Relaxed structures: HfSe2

In HfSe2, a fraction x of the Hf atoms was replaced by Zr. Every composition used one cell of 12 atoms with 4 of these sites, and the atoms and the lattice relaxed.

HfZrSe4 (P2/m), relaxed in PBE+D3(BJ) (VASP):
{"group": "P2/m", "cell": {"a": 6.057, "b": 3.728, "c": 6.458, "beta": 90.01}, "sites": [["Hf", "1f", 0, 0.5, 0.5], ["Se", "2m", 0.2619, 0, 0.6643], ["Se", "2n", 0.2632, 0.5, 0.1692], ["Zr", "1a", 0, 0, 0]]}
